Relaxed structures: CsRbNa2Se2

One point defect at a time was put into CsRbNa2Se2: Rb vacancy; Na-on-Rb antisite; Na interstitial. The perfect cell has 24 atoms. Its lattice was held, and the atoms relaxed.

A neutral Rb vacancy in CsRbNa2Se2 (P4mm), 24-atom cell, spin-polarized, relaxed in r2SCAN:
{"group": "I4mm", "cell": {"a": 9.87, "c": 16.017}, "sites": [["Cs", "8c", 0.242, 0.242, 0.2529], ["Na", "8d", 0, 0.24, 0.5687], ["Na", "8d", 0, 0.2545, 0.0729], ["Rb", "2a", 0, 0, 0.9032], ["Rb", "4b", 0, 0.5, 0.4016], ["Se", "2a", 0, 0, 0.1617], ["Se", "2a", 0, 0, 0.6797], ["Se", "4b", 0, 0.5, 0.1727], ["Se", "8c", 0.2452, 0.2452, 0.9755]]}

A neutral Rb vacancy in CsRbNa2Se2 (P4mm), 24-atom cell, spin-polarized, relaxed in PBEsol:
{"group": "I4mm", "cell": {"a": 9.754, "c": 15.933}, "sites": [["Cs", "8c", 0.2423, 0.2423, 0.2531], ["Na", "8d", 0, 0.2406, 0.5682], ["Na", "8d", 0, 0.253, 0.0735], ["Rb", "2a", 0, 0, 0.9025], ["Rb", "4b", 0, 0.5, 0.401], ["Se", "2a", 0, 0, 0.1665], ["Se", "2a", 0, 0, 0.6807], ["Se", "4b", 0, 0.5, 0.1751], ["Se", "8c", 0.2444, 0.2444, 0.9732]]}

A neutral Na-on-Rb antisite in CsRbNa2Se2 (P4mm), 24-atom cell, relaxed in r2SCAN:
{"group": "I4mm", "cell": {"a": 9.87, "c": 16.017}, "sites": [["Cs", "8c", 0.2416, 0.2416, 0.2487], ["Na", "2a", 0, 0, 0.441], ["Na", "8d", 0, 0.2515, 0.5767], ["Na", "8d", 0, 0.2535, 0.0682], ["Rb", "2a", 0, 0, 0.8985], ["Rb", "4b", 0, 0.5, 0.3983], ["Se", "2a", 0, 0, 0.1598], ["Se", "2a", 0, 0, 0.6736], ["Se", "4b", 0, 0.5, 0.1726], ["Se", "8c", 0.2425, 0.2425, 0.4712]]}

A neutral Na-on-Rb antisite in CsRbNa2Se2 (P4mm), 24-atom cell, relaxed in PBEsol:
{"group": "I4mm", "cell": {"a": 9.754, "c": 15.933}, "sites": [["Cs", "8c", 0.2428, 0.2428, 0.2491], ["Na", "2a", 0, 0, 0.4321], ["Na", "8d", 0, 0.2503, 0.5764], ["Na", "8d", 0, 0.2531, 0.0691], ["Rb", "2a", 0, 0, 0.898], ["Rb", "4b", 0, 0.5, 0.3981], ["Se", "2a", 0, 0, 0.1653], ["Se", "2a", 0, 0, 0.6772], ["Se", "4b", 0, 0.5, 0.175], ["Se", "8c", 0.243, 0.243, 0.4692]]}

A neutral Na interstitial in CsRbNa2Se2 (P4mm), 24-atom cell, relaxed in r2SCAN:
25
Lattice="0 9.8696 0 -9.8696 0 0 4.9348 4.9348 8.0085" pbc="T T T"
Cs -4.935 4.992 0.025
Cs -4.935 9.813 0.025
Na 0 2.467 1.315
Rb -7.341 7.402 2.368
Rb -2.529 7.402 2.368
Rb -7.017 2.467 2.59
Rb -2.853 2.467 2.59
Se 0 4.885 3.375
Se 0 9.919 3.375
Se -4.935 5.003 3.673
Se -4.935 9.801 3.673
Na 0 12.337 5.019
Na -2.406 5.005 5.168
Na 2.406 5.005 5.168
Na 0 7.402 5.177
Na -2.406 9.799 5.168
Na 2.406 9.799 5.168
Na -4.935 12.337 5.174
Na -4.935 7.402 5.324
Se -2.388 12.337 6.633
Se 2.388 12.337 6.633
Se -2.538 7.402 7.018
Se 2.538 7.402 7.018
Cs -4.935 10.215 7.826
Cs -4.935 14.459 7.826

A neutral Na interstitial in CsRbNa2Se2 (P4mm), 24-atom cell, relaxed in PBEsol:
25
Lattice="0 9.7542 0 -9.7542 0 0 4.8771 4.8771 7.9665" pbc="T T T"
Cs -4.877 4.933 0.025
Cs -4.877 9.698 0.025
Na 0 2.439 1.299
Rb -7.257 7.316 2.349
Rb -2.497 7.316 2.349
Rb -6.926 2.439 2.56
Rb -2.828 2.439 2.56
Se 0 4.832 3.326
Se 0 9.799 3.326
Se -4.877 4.947 3.617
Se -4.877 9.684 3.617
Na 0 12.193 4.99
Na -2.377 4.948 5.142
Na 2.377 4.948 5.142
Na -2.377 9.683 5.142
Na 2.377 9.683 5.142
Na -4.877 12.193 5.146
Na 0 7.316 5.153
Na -4.877 7.316 5.3
Se -2.357 12.193 6.644
Se 2.357 12.193 6.644
Se -2.51 7.316 7.02
Se 2.51 7.316 7.02
Cs -4.877 10.102 7.79
Cs -4.877 14.284 7.79
